Crystal record: MgCd3B8 (P6/mmm)

This crystal was derived from MgB2 (P6/mmm) by replacing 75% of the Mg by Cd in an ordered pattern.

How was it computed?
VASP relaxed the cell in r2SCAN, with PBE PAW potentials (B, Mg, Cd), a 520 eV cutoff, Gaussian smearing of 0.1 eV. That geometry also served for the hybrid HSE06 (VASP). A copy was also relaxed with the machine-learned potential SevenNet-0.

Computing times, on virtual CPUs of a shared Intel Xeon server
Method | k-points | One run
r2SCAN (VASP) | 10×7×7 | not given
r2SCAN (GPAW) | 10×7×7 | 1.9 min on 8 CPUs
LAK (VASP) | 10×7×7 | not given
OFR2 (VASP) | 10×7×7 | not given
HSE06 (VASP) | 10×6×6 | not given
SevenNet-0 | n/a | under 1 s on 1 CPU
One run is the wall time to compute the 12-atom cell from scratch, at fixed geometry with those k-points, plus any analysis of its bands, orbitals and charges, which differs between methods. HSE06 (VASP) takes its exact exchange from every second k-point along each axis.

HSE06 tends to make a metal's bands too wide and its moments too large, so a GGA is often nearer to measurement. The density of states is a broadened average over interpolated bands, and can be 20% or more from the value at the Fermi level itself.

Where are the atoms?
The crystal is hexagonal, P6/mmm (No. 191), with a = 6.261 Å, c = 3.793 Å. Its sites are B 6m (0.1659, 0.3318, 1/2), 2d (1/3, 2/3, 1/2); Cd 3f (0, 1/2, 0); Mg 1a (0, 0, 0).

What does the calculation predict?
Property | r2SCAN | HSE06 | SevenNet-0
Formation energy (eV/atom) | 0.348 | n/a | 0.268
Volume per atom (Å³) | 10.73 | n/a | 10.74
Density of states within 0.4 eV of E_F (states/eV per atom) | 0.21 | 0.16 | n/a

It has no band gap in r2SCAN. It has none in HSE06 either.

What is known of its stability?
At 0 K, SevenNet-0 finds it unstable, with imaginary vibration at the zone centre (down to 151i cm⁻¹). In r2SCAN it is unstable against its elements.